Crystal record: B2Al3In3Sb4As4 (C2)

B2Al3In3Sb4As4 was modelled from GaAl3P2As2 (Cmm2; itself made from AlP by substitution) by replacing Ga by B, then replacing P by Sb, then replacing 50% of the Al by In in an ordered pattern.

How was it computed?
VASP relaxed the cell in r2SCAN, with PBE PAW potentials (B, Al, As, In_d, Sb), a 520 eV cutoff, Gaussian smearing of 0.1 eV. That geometry also served for the hybrid HSE06 (VASP).

Computing times, on virtual CPUs of a shared Intel Xeon server
Method | k-points | One run
r2SCAN (VASP) | 6×6×6 | not given
r2SCAN (GPAW) | 6×6×6 | 38 min on 8 CPUs
v2-sregTM (VASP) | 6×6×6 | not given
HSE06 (VASP) | 3×3×3 | not given
One run is the wall time to compute the 16-atom cell from scratch, at fixed geometry with those k-points, plus any analysis of its bands, orbitals and charges, which differs between methods.

Spin-orbit coupling is left out of the properties listed below, though the crystal holds Sb.

Where are the atoms?
The crystal is monoclinic (C2). Its primitive cell in POSCAR format:
B2Al3In3Sb4As4
1.0
-8.1877 -0.0286 0
4.0794 -4.1485 5.909
-4.0794 4.1485 5.909
In Al Sb B As
3 3 4 2 4
Direct
0.5 0.7603 0.2603
0 0.2598 0.7598
0 0.7604 0.2604
0.5 0.2602 0.7602
0.998 0.2407 0.2418
0.002 0.7418 0.7407
0.7296 0.5837 0.1251
0.7213 0.0884 0.6302
0.2787 0.1302 0.5884
0.2704 0.6251 0.0837
0.4998 0.2429 0.2413
0.5002 0.7413 0.7429
0.7245 0.1444 0.144
0.72 0.6293 0.6475
0.28 0.1475 0.1293
0.2755 0.644 0.6444

What does the calculation predict?
Band gap (eV): r2SCAN gives 0.00, HSE06 gives 0.24
Formation energy (eV/atom): r2SCAN gives −0.060
Volume per atom (Å³): r2SCAN gives 25.17

It has no band gap in r2SCAN. PBEsol in the program VASP disagrees on the formation energy, giving 0.066 eV/atom.

What is known of its stability?
At 0 K, the machine-learned potential PET-OMat-S finds no imaginary vibration at the zone centre. Its r2SCAN energy of mixing from BAl3Sb2As2 and BIn3Sb2As2 in the Cmm2 structure is +15 meV/atom.